Relaxed structures: Cu2HgSiTe4

In Cu2HgSiTe4, one Cu atom in 10 was replaced by Ni or Pb. All runs used one cell of 40 atoms, in which the atoms and the lattice relaxed.

Cu2HgSiTe4 (I-42m), relaxed in LDA (CP2K):
{"group": "I-42m", "cell": {"a": 6.069, "c": 11.744}, "sites": [["Cu", "4d", 0, 0.5, 0.25], ["Hg", "2a", 0, 0, 0], ["Si", "2b", 0, 0, 0.5], ["Te", "8i", 0.2307, 0.2307, 0.364]]}

Ni substituting for Cu in Cu2HgSiTe4 (I-42m), 1 in 10, relaxed in r2SCAN (our DFT code):
{"group": "I-4", "cell": {"a": 13.726, "c": 11.832}, "sites": [["Cu", "2b", 0, 0, 0.5], ["Cu", "8g", 0.0992, 0.699, 0.4999], ["Cu", "8g", 0.0997, 0.7025, 0.9996], ["Hg", "2d", 0, 0.5, 0.75], ["Hg", "8g", 0.1013, 0.1977, 0.2491], ["Ni", "2a", 0, 0, 0], ["Si", "2c", 0, 0.5, 0.25], ["Si", "8g", 0.099, 0.1994, 0.7507], ["Te", "8g", 0.0365, 0.8509, 0.8897], ["Te", "8g", 0.0455, 0.3618, 0.1153], ["Te", "8g", 0.0553, 0.338, 0.6149], ["Te", "8g", 0.0622, 0.8539, 0.385], ["Te", "8g", 0.2369, 0.2464, 0.8851]]}

Ni substituting for Cu in Cu2HgSiTe4 (I-42m), 1 in 10, relaxed in PBEsol (our DFT code):
{"group": "I-4", "cell": {"a": 13.603, "c": 11.741}, "sites": [["Cu", "2b", 0, 0, 0.5], ["Cu", "8g", 0.0992, 0.6991, 0.4998], ["Cu", "8g", 0.0998, 0.7022, 0.9996], ["Hg", "2d", 0, 0.5, 0.75], ["Hg", "8g", 0.1014, 0.1979, 0.2494], ["Ni", "2a", 0, 0, 0], ["Si", "2c", 0, 0.5, 0.25], ["Si", "8g", 0.0985, 0.1993, 0.7509], ["Te", "8g", 0.0379, 0.8513, 0.8911], ["Te", "8g", 0.0457, 0.3607, 0.114], ["Te", "8g", 0.055, 0.3389, 0.6136], ["Te", "8g", 0.0613, 0.8536, 0.3861], ["Te", "8g", 0.2377, 0.2466, 0.8864]]}

Ni substituting for Cu in Cu2HgSiTe4 (I-42m), 1 in 10, relaxed in r2SCAN+rVV10 (our DFT code):
{"group": "I-4", "cell": {"a": 13.65, "c": 11.762}, "sites": [["Cu", "2b", 0, 0, 0.5], ["Cu", "8g", 0.0992, 0.699, 0.4997], ["Cu", "8g", 0.0998, 0.7024, 0.9995], ["Hg", "2d", 0, 0.5, 0.75], ["Hg", "8g", 0.1014, 0.1977, 0.2493], ["Ni", "2a", 0, 0, 0], ["Si", "2c", 0, 0.5, 0.25], ["Si", "8g", 0.0988, 0.1994, 0.7508], ["Te", "8g", 0.0369, 0.8509, 0.89], ["Te", "8g", 0.0455, 0.3614, 0.1151], ["Te", "8g", 0.0552, 0.3383, 0.6145], ["Te", "8g", 0.062, 0.8538, 0.3852], ["Te", "8g", 0.2372, 0.2465, 0.8854]]}

Ni substituting for Cu in Cu2HgSiTe4 (I-42m), 1 in 10, relaxed in LDA (CP2K):
{"group": "I-4", "cell": {"a": 13.543, "c": 11.728}, "sites": [["Cu", "2b", 0, 0, 0.5], ["Cu", "8g", 0.0993, 0.6991, 0.4999], ["Cu", "8g", 0.0998, 0.7023, 0.9997], ["Hg", "2d", 0, 0.5, 0.75], ["Hg", "8g", 0.101, 0.1977, 0.2491], ["Ni", "2a", 0, 0, 0], ["Si", "2c", 0, 0.5, 0.25], ["Si", "8g", 0.0985, 0.1995, 0.7509], ["Te", "8g", 0.0378, 0.8512, 0.8906], ["Te", "8g", 0.0458, 0.3607, 0.1144], ["Te", "8g", 0.055, 0.3391, 0.6139], ["Te", "8g", 0.0614, 0.8536, 0.3858], ["Te", "8g", 0.2379, 0.2467, 0.8857]]}

Pb substituting for Cu in Cu2HgSiTe4 (I-42m), 1 in 10, relaxed in r2SCAN (our DFT code):
{"group": "I-4", "cell": {"a": 14.012, "c": 11.863}, "sites": [["Cu", "2b", 0, 0, 0.5], ["Cu", "8g", 0.0984, 0.6935, 0.0079], ["Cu", "8g", 0.1031, 0.7007, 0.4995], ["Hg", "2d", 0, 0.5, 0.75], ["Hg", "8g", 0.0959, 0.2094, 0.2659], ["Pb", "2a", 0, 0, 0], ["Si", "2c", 0, 0.5, 0.25], ["Si", "8g", 0.1006, 0.2062, 0.7425], ["Te", "8g", 0.0482, 0.8207, 0.86], ["Te", "8g", 0.0483, 0.3634, 0.1178], ["Te", "8g", 0.0516, 0.34, 0.6076], ["Te", "8g", 0.0669, 0.8559, 0.389], ["Te", "8g", 0.2329, 0.2425, 0.8875]]}

Pb substituting for Cu in Cu2HgSiTe4 (I-42m), 1 in 10, relaxed in PBEsol (our DFT code):
{"group": "I-4", "cell": {"a": 13.862, "c": 11.798}, "sites": [["Cu", "2b", 0, 0, 0.5], ["Cu", "8g", 0.0982, 0.6931, 0.0083], ["Cu", "8g", 0.1032, 0.701, 0.4997], ["Hg", "2d", 0, 0.5, 0.75], ["Hg", "8g", 0.096, 0.2084, 0.2645], ["Pb", "2a", 0, 0, 0], ["Si", "2c", 0, 0.5, 0.25], ["Si", "8g", 0.1013, 0.2062, 0.7425], ["Te", "8g", 0.0493, 0.3621, 0.1167], ["Te", "8g", 0.0494, 0.82, 0.8609], ["Te", "8g", 0.0508, 0.3412, 0.6068], ["Te", "8g", 0.0653, 0.8554, 0.3902], ["Te", "8g", 0.2347, 0.2429, 0.8888]]}

Pb substituting for Cu in Cu2HgSiTe4 (I-42m), 1 in 10, relaxed in r2SCAN+rVV10 (our DFT code):
{"group": "I-4", "cell": {"a": 13.936, "c": 11.783}, "sites": [["Cu", "2b", 0, 0, 0.5], ["Cu", "8g", 0.0979, 0.6938, 0.0082], ["Cu", "8g", 0.1032, 0.7008, 0.4997], ["Hg", "2d", 0, 0.5, 0.75], ["Hg", "8g", 0.0955, 0.2095, 0.2666], ["Pb", "2a", 0, 0, 0], ["Si", "2c", 0, 0.5, 0.25], ["Si", "8g", 0.1005, 0.2065, 0.7423], ["Te", "8g", 0.0488, 0.3629, 0.1177], ["Te", "8g", 0.0491, 0.8206, 0.8596], ["Te", "8g", 0.0514, 0.3406, 0.607], ["Te", "8g", 0.0668, 0.8559, 0.3895], ["Te", "8g", 0.2331, 0.2423, 0.8879]]}

Pb substituting for Cu in Cu2HgSiTe4 (I-42m), 1 in 10, relaxed in LDA (CP2K):
{"group": "I-4", "cell": {"a": 13.782, "c": 11.8}, "sites": [["Cu", "2b", 0, 0, 0.5], ["Cu", "8g", 0.0987, 0.693, 0.0084], ["Cu", "8g", 0.1031, 0.701, 0.4993], ["Hg", "2d", 0, 0.5, 0.75], ["Hg", "8g", 0.0962, 0.2067, 0.2623], ["Pb", "2a", 0, 0, 0], ["Si", "2c", 0, 0.5, 0.25], ["Si", "8g", 0.1014, 0.2059, 0.7429], ["Te", "8g", 0.0487, 0.821, 0.8628], ["Te", "8g", 0.0493, 0.3617, 0.1171], ["Te", "8g", 0.0506, 0.3414, 0.6077], ["Te", "8g", 0.0647, 0.8553, 0.3894], ["Te", "8g", 0.2358, 0.2434, 0.888]]}
